Relaxed structures: Zr4Ti3N7

Biaxial strain was applied to Zr4Ti3N7 in the (001) plane. Positive strain is tensile. Indices refer to the conventional cell of the ordered crystal (C2/m). On the cubic axes of the simpler crystal in which Ti and Zr aren't told apart, (001) is of the type {331}. The atoms and the rest of the lattice relaxed, so that the only stress is the imposed one.

Zr4Ti3N7 (C2/m), -2% biaxial strain in the (001) plane, relaxed in PBEsol (VASP):
{"group": "C2/m", "cell": {"a": 13.39, "b": 3.054, "c": 7.741, "beta": 111.64}, "sites": [["N", "2d", 0, 0.5, 0.5], ["N", "4i", 0.0718, 0, 0.1993], ["N", "4i", 0.1476, 0.5, 0.9427], ["N", "4i", 0.2165, 0, 0.6551], ["Ti", "2b", 0, 0.5, 0], ["Ti", "4i", 0.2114, 0, 0.138], ["Zr", "4i", 0.0739, 0, 0.7251], ["Zr", "4i", 0.1434, 0.5, 0.4244]]}

Zr4Ti3N7 (C2/m), -1% biaxial strain in the (001) plane, relaxed in PBEsol (VASP):
{"group": "C2/m", "cell": {"a": 13.527, "b": 3.085, "c": 7.694, "beta": 111.86}, "sites": [["N", "2d", 0, 0.5, 0.5], ["N", "4i", 0.0717, 0, 0.2], ["N", "4i", 0.1476, 0.5, 0.9424], ["N", "4i", 0.2164, 0, 0.6544], ["Ti", "2b", 0, 0.5, 0], ["Ti", "4i", 0.2115, 0, 0.1384], ["Zr", "4i", 0.0739, 0, 0.725], ["Zr", "4i", 0.1434, 0.5, 0.4243]]}

Zr4Ti3N7 (C2/m), +1% biaxial strain in the (001) plane, relaxed in PBEsol (VASP):
{"group": "C2/m", "cell": {"a": 13.8, "b": 3.148, "c": 7.609, "beta": 112.3}, "sites": [["N", "2d", 0, 0.5, 0.5], ["N", "4i", 0.0716, 0, 0.2013], ["N", "4i", 0.1475, 0.5, 0.9417], ["N", "4i", 0.2161, 0, 0.653], ["Ti", "2b", 0, 0.5, 0], ["Ti", "4i", 0.2118, 0, 0.1389], ["Zr", "4i", 0.074, 0, 0.7251], ["Zr", "4i", 0.1436, 0.5, 0.4239]]}

Zr4Ti3N7 (C2/m), +2% biaxial strain in the (001) plane, relaxed in PBEsol (VASP):
{"group": "C2/m", "cell": {"a": 13.937, "b": 3.179, "c": 7.568, "beta": 112.52}, "sites": [["N", "2d", 0, 0.5, 0.5], ["N", "4i", 0.0716, 0, 0.2019], ["N", "4i", 0.1475, 0.5, 0.9413], ["N", "4i", 0.2159, 0, 0.6523], ["Ti", "2b", 0, 0.5, 0], ["Ti", "4i", 0.2121, 0, 0.139], ["Zr", "4i", 0.074, 0, 0.7253], ["Zr", "4i", 0.1436, 0.5, 0.4236]]}

Zr4Ti3N7 (C2/m), +2% biaxial strain in the (001) plane, other dimensions held, relaxed in PBEsol (VASP):
{"group": "C2/m", "cell": {"a": 13.937, "b": 3.179, "c": 7.672, "beta": 112.47}, "sites": [["N", "2d", 0, 0.5, 0.5], ["N", "4i", 0.0714, 0, 0.202], ["N", "4i", 0.1473, 0.5, 0.9412], ["N", "4i", 0.216, 0, 0.6523], ["Ti", "2b", 0, 0.5, 0], ["Ti", "4i", 0.2111, 0, 0.1388], ["Zr", "4i", 0.0743, 0, 0.7252], ["Zr", "4i", 0.1436, 0.5, 0.4237]]}
